Relaxed structures: NiO2

In NiO2, one Ni atom in 9 was replaced by Cu or Pt. All runs used one cell of 27 atoms, in which the atoms and the lattice relaxed.

NiO2 (P-3m1), relaxed in LDA (Quantum ESPRESSO):
{"group": "P-3m1", "cell": {"a": 2.767, "c": 4.195}, "sites": [["Ni", "1a", 0, 0, 0], ["O", "2d", "1/3", "2/3", 0.22]]}

Pt substituting for Ni in NiO2 (P-3m1), 1 in 9, relaxed in r2SCAN+D3(BJ) (our DFT code) (doubtful):
{"group": "R-3m", "cell": {"a": 8.445, "c": 13.146}, "sites": [["Ni", "6c", 0, 0, 0.3337], ["Ni", "18f", 0, 0.3379, 0], ["O", "18h", 0.0959, 0.5479, 0.5943], ["O", "18h", 0.1102, 0.2204, 0.5956], ["O", "18h", 0.1102, 0.2205, 0.2625], ["Pt", "3a", 0, 0, 0]]}

Pt substituting for Ni in NiO2 (P-3m1), 1 in 9, relaxed in rVV10 (VASP):
{"group": "R-3m", "cell": {"a": 8.679, "c": 12.76}, "sites": [["Ni", "6c", 0, 0, 0.334], ["Ni", "18f", 0, 0.3379, 0], ["O", "18h", 0.0969, 0.5485, 0.5913], ["O", "18h", 0.1102, 0.2203, 0.2595], ["O", "18h", 0.1103, 0.2206, 0.5923], ["Pt", "3a", 0, 0, 0]]}

Pt substituting for Ni in NiO2 (P-3m1), 1 in 9, relaxed in LDA (Quantum ESPRESSO):
{"group": "R-3m", "cell": {"a": 8.425, "c": 12.565}, "sites": [["Ni", "6c", 0, 0, 0.3334], ["Ni", "18f", 0, 0.338, 0], ["O", "18h", 0.0963, 0.5481, 0.5923], ["O", "18h", 0.1102, 0.2203, 0.5938], ["O", "18h", 0.1102, 0.2204, 0.2604], ["Pt", "3a", 0, 0, 0]]}
